Relaxed structures: Sn4S3Se2Te3

In Sn4S3Se2Te3, one Se atom in 4 (site 1 of 2) was replaced by Cl or Br. All runs used one cell of 24 atoms, in which the atoms and the lattice relaxed.

Cl substituting for Se (site 1 of 2) in Sn4S3Se2Te3 (Pm), 1 in 4, relaxed in PBE+D3(BJ):
24
Lattice="3.8978 -6.7044 0.0015 3.8978 6.7044 -0.0015 -3.8978 0.06 12.2728" pbc="T T T"
Te 3.898 -4.456 2.749
Te 1.955 -1.086 2.885
Te 5.84 -1.086 2.885
Te 3.898 2.226 2.914
Sn 3.898 -2.29 4.633
Sn 2.042 -5.511 4.66
Sn 1.856 1.194 4.658
Sn 0 -2.219 4.756
Se 1.997 -3.318 6.342
Cl 3.898 -0.02 6.252
Se 1.901 3.387 6.34
Se 0 0.042 6.353
Te -1.97 1.17 8.964
Te 1.97 1.17 8.964
S 0 -2.204 9.377
S 0 4.504 9.372
Sn 0 -4.377 10.811
Sn -1.95 -1.098 10.769
Sn 1.95 -1.098 10.769
Sn 0 2.318 10.761
S 1.965 -3.278 12.232
S 0 0.064 12.196
S 1.932 3.427 12.231
S 0 6.733 12.219

Br substituting for Se (site 1 of 2) in Sn4S3Se2Te3 (Pm), 1 in 4, relaxed in PBE+D3(BJ):
24
Lattice="3.9005 -6.7264 -0.0228 3.9005 6.7264 0.0228 -3.9005 0.1066 12.3416" pbc="T T T"
Te 3.9 -4.49 2.725
Te 1.946 -1.091 2.882
Te 5.855 -1.091 2.882
Te 3.9 2.232 2.933
Sn 2.047 -5.542 4.642
Sn 3.9 -2.323 4.595
Sn 0 -2.236 4.749
Sn 1.853 1.184 4.665
Se 1.998 -3.343 6.315
Se 1.902 3.383 6.338
Se 0 0.017 6.352
Br 3.9 -0.049 6.41
Te -1.94 1.258 9.05
Te 1.94 1.258 9.05
S 0 -2.136 9.436
S 0 4.582 9.475
Sn 0 -4.322 10.849
Sn -1.95 -1.03 10.836
Sn 1.95 -1.03 10.836
Sn 0 2.403 10.882
S -1.956 -3.216 12.298
S 1.956 -3.216 12.298
S 0 0.118 12.278
S 3.9 0.099 12.28
